Relaxed structures: ScRhPt2

In ScRhPt2, every Pt atom was replaced by Ni, Cu, Pd or Ir. Each began in the structure of ScRhPt2, and the atoms and the lattice relaxed within its symmetry.

ScRhPt2 (P4/mmm), relaxed in r2SCAN+rVV10 (our DFT code):
{"group": "P4/mmm", "cell": {"a": 3.91, "c": 3.983}, "sites": [["Pt", "2e", 0, 0.5, 0.5], ["Rh", "1c", 0.5, 0.5, 0], ["Sc", "1a", 0, 0, 0]]}

ScRhPt2 (P4/mmm), relaxed in MS-B86bl (VASP):
{"group": "P4/mmm", "cell": {"a": 3.913, "c": 3.995}, "sites": [["Pt", "2e", 0, 0.5, 0.5], ["Rh", "1c", 0.5, 0.5, 0], ["Sc", "1a", 0, 0, 0]]}

ScRhPt2 (P4/mmm), relaxed in N12-SX (VASP):
{"group": "P4/mmm", "cell": {"a": 3.912, "c": 4.006}, "sites": [["Pt", "2e", 0, 0.5, 0.5], ["Rh", "1c", 0.5, 0.5, 0], ["Sc", "1a", 0, 0, 0]]}

ScRhNi2 (P4/mmm), spin-polarized, relaxed in PBEsol (our DFT code):
{"group": "P4/mmm", "cell": {"a": 3.718, "c": 3.768}, "sites": [["Ni", "2e", 0, 0.5, 0.5], ["Rh", "1c", 0.5, 0.5, 0], ["Sc", "1a", 0, 0, 0]]}

ScRhNi2 (P4/mmm), spin-polarized, relaxed in LDA (VASP) (doubtful):
{"group": "P4/mmm", "cell": {"a": 3.695, "c": 3.703}, "sites": [["Ni", "2e", 0, 0.5, 0.5], ["Rh", "1c", 0.5, 0.5, 0], ["Sc", "1a", 0, 0, 0]]}

ScRhNi2 (P4/mmm), spin-polarized, relaxed in r2SCAN+rVV10 (our DFT code):
{"group": "P4/mmm", "cell": {"a": 3.709, "c": 3.828}, "sites": [["Ni", "2e", 0, 0.5, 0.5], ["Rh", "1c", 0.5, 0.5, 0], ["Sc", "1a", 0, 0, 0]]}

ScRhNi2 (P4/mmm), spin-polarized, relaxed in MS-B86bl (VASP):
{"group": "P4/mmm", "cell": {"a": 3.759, "c": 3.806}, "sites": [["Ni", "2e", 0, 0.5, 0.5], ["Rh", "1c", 0.5, 0.5, 0], ["Sc", "1a", 0, 0, 0]]}

ScRhNi2 (P4/mmm), spin-polarized, relaxed in HSE06 (our DFT code) (doubtful: it relaxed to a cell whose proportions differ from the given one's by over 8%):
{"group": "P4/mmm", "cell": {"a": 3.658, "c": 4.142}, "sites": [["Ni", "2e", 0, 0.5, 0.5], ["Rh", "1c", 0.5, 0.5, 0], ["Sc", "1a", 0, 0, 0]]}

ScRhCu2 (P4/mmm), relaxed in MS-B86bl (VASP):
{"group": "P4/mmm", "cell": {"a": 3.743, "c": 4.013}, "sites": [["Cu", "2e", 0, 0.5, 0.5], ["Rh", "1c", 0.5, 0.5, 0], ["Sc", "1a", 0, 0, 0]]}

ScRhPd2 (P4/mmm), relaxed in PBEsol (our DFT code):
{"group": "P4/mmm", "cell": {"a": 3.902, "c": 3.951}, "sites": [["Pd", "2e", 0, 0.5, 0.5], ["Rh", "1c", 0.5, 0.5, 0], ["Sc", "1a", 0, 0, 0]]}

ScRhPd2 (P4/mmm), relaxed in LDA (VASP):
{"group": "P4/mmm", "cell": {"a": 3.868, "c": 3.92}, "sites": [["Pd", "2e", 0, 0.5, 0.5], ["Rh", "1c", 0.5, 0.5, 0], ["Sc", "1a", 0, 0, 0]]}

ScRhPd2 (P4/mmm), relaxed in r2SCAN+rVV10 (our DFT code):
{"group": "P4/mmm", "cell": {"a": 3.915, "c": 3.964}, "sites": [["Pd", "2e", 0, 0.5, 0.5], ["Rh", "1c", 0.5, 0.5, 0], ["Sc", "1a", 0, 0, 0]]}

ScRhPd2 (P4/mmm), relaxed in MS-B86bl (VASP):
{"group": "P4/mmm", "cell": {"a": 3.937, "c": 3.977}, "sites": [["Pd", "2e", 0, 0.5, 0.5], ["Rh", "1c", 0.5, 0.5, 0], ["Sc", "1a", 0, 0, 0]]}

ScRhPd2 (P4/mmm), relaxed in HSE06 (our DFT code):
{"group": "P4/mmm", "cell": {"a": 3.947, "c": 3.946}, "sites": [["Pd", "2e", 0, 0.5, 0.5], ["Rh", "1c", 0.5, 0.5, 0], ["Sc", "1a", 0, 0, 0]]}

ScRhIr2 (P4/mmm), relaxed in PBEsol (our DFT code):
{"group": "P4/mmm", "cell": {"a": 3.862, "c": 3.94}, "sites": [["Ir", "2e", 0, 0.5, 0.5], ["Rh", "1c", 0.5, 0.5, 0], ["Sc", "1a", 0, 0, 0]]}

ScRhIr2 (P4/mmm), relaxed in LDA (VASP):
{"group": "P4/mmm", "cell": {"a": 3.846, "c": 3.914}, "sites": [["Ir", "2e", 0, 0.5, 0.5], ["Rh", "1c", 0.5, 0.5, 0], ["Sc", "1a", 0, 0, 0]]}

ScRhIr2 (P4/mmm), relaxed in r2SCAN+rVV10 (our DFT code):
{"group": "P4/mmm", "cell": {"a": 3.874, "c": 3.948}, "sites": [["Ir", "2e", 0, 0.5, 0.5], ["Rh", "1c", 0.5, 0.5, 0], ["Sc", "1a", 0, 0, 0]]}

ScRhIr2 (P4/mmm), relaxed in MS-B86bl (VASP):
{"group": "P4/mmm", "cell": {"a": 3.875, "c": 3.97}, "sites": [["Ir", "2e", 0, 0.5, 0.5], ["Rh", "1c", 0.5, 0.5, 0], ["Sc", "1a", 0, 0, 0]]}

ScRhIr2 (P4/mmm), relaxed in N12-SX (VASP):
{"group": "P4/mmm", "cell": {"a": 3.89, "c": 3.961}, "sites": [["Ir", "2e", 0, 0.5, 0.5], ["Rh", "1c", 0.5, 0.5, 0], ["Sc", "1a", 0, 0, 0]]}

ScRhIr2 (P4/mmm), relaxed in HSE06 (our DFT code):
{"group": "P4/mmm", "cell": {"a": 3.882, "c": 3.93}, "sites": [["Ir", "2e", 0, 0.5, 0.5], ["Rh", "1c", 0.5, 0.5, 0], ["Sc", "1a", 0, 0, 0]]}

ScRhIr2 (P4/mmm), relaxed in optB88-vdW (CP2K):
{"group": "P4/mmm", "cell": {"a": 3.911, "c": 3.993}, "sites": [["Ir", "2e", 0, 0.5, 0.5], ["Rh", "1c", 0.5, 0.5, 0], ["Sc", "1a", 0, 0, 0]]}

ScRhNi2 (P4/mmm), held on the lattice of ScRhPt2, spin-polarized, relaxed in r2SCAN (our DFT code):
{"group": "P4/mmm", "cell": {"a": 3.925, "c": 3.997}, "sites": [["Ni", "2e", 0, 0.5, 0.5], ["Rh", "1c", 0.5, 0.5, 0], ["Sc", "1a", 0, 0, 0]]}

ScRhNi2 (P4/mmm), held on the lattice of ScRhPt2, spin-polarized, relaxed in PBEsol (our DFT code):
{"group": "P4/mmm", "cell": {"a": 3.899, "c": 3.97}, "sites": [["Ni", "2e", 0, 0.5, 0.5], ["Rh", "1c", 0.5, 0.5, 0], ["Sc", "1a", 0, 0, 0]]}

ScRhNi2 (P4/mmm), held on the lattice of ScRhPt2, spin-polarized, relaxed in LDA (VASP):
{"group": "P4/mmm", "cell": {"a": 3.876, "c": 3.945}, "sites": [["Ni", "2e", 0, 0.5, 0.5], ["Rh", "1c", 0.5, 0.5, 0], ["Sc", "1a", 0, 0, 0]]}

ScRhNi2 (P4/mmm), held on the lattice of ScRhPt2, spin-polarized, relaxed in r2SCAN+rVV10 (our DFT code):
{"group": "P4/mmm", "cell": {"a": 3.91, "c": 3.983}, "sites": [["Ni", "2e", 0, 0.5, 0.5], ["Rh", "1c", 0.5, 0.5, 0], ["Sc", "1a", 0, 0, 0]]}

ScRhNi2 (P4/mmm), held on the lattice of ScRhPt2, spin-polarized, relaxed in MS-B86bl (VASP):
{"group": "P4/mmm", "cell": {"a": 3.913, "c": 3.994}, "sites": [["Ni", "2e", 0, 0.5, 0.5], ["Rh", "1c", 0.5, 0.5, 0], ["Sc", "1a", 0, 0, 0]]}

ScRhNi2 (P4/mmm), held on the lattice of ScRhPt2, spin-polarized, relaxed in HSE06 (our DFT code):
{"group": "P4/mmm", "cell": {"a": 3.911, "c": 3.992}, "sites": [["Ni", "2e", 0, 0.5, 0.5], ["Rh", "1c", 0.5, 0.5, 0], ["Sc", "1a", 0, 0, 0]]}
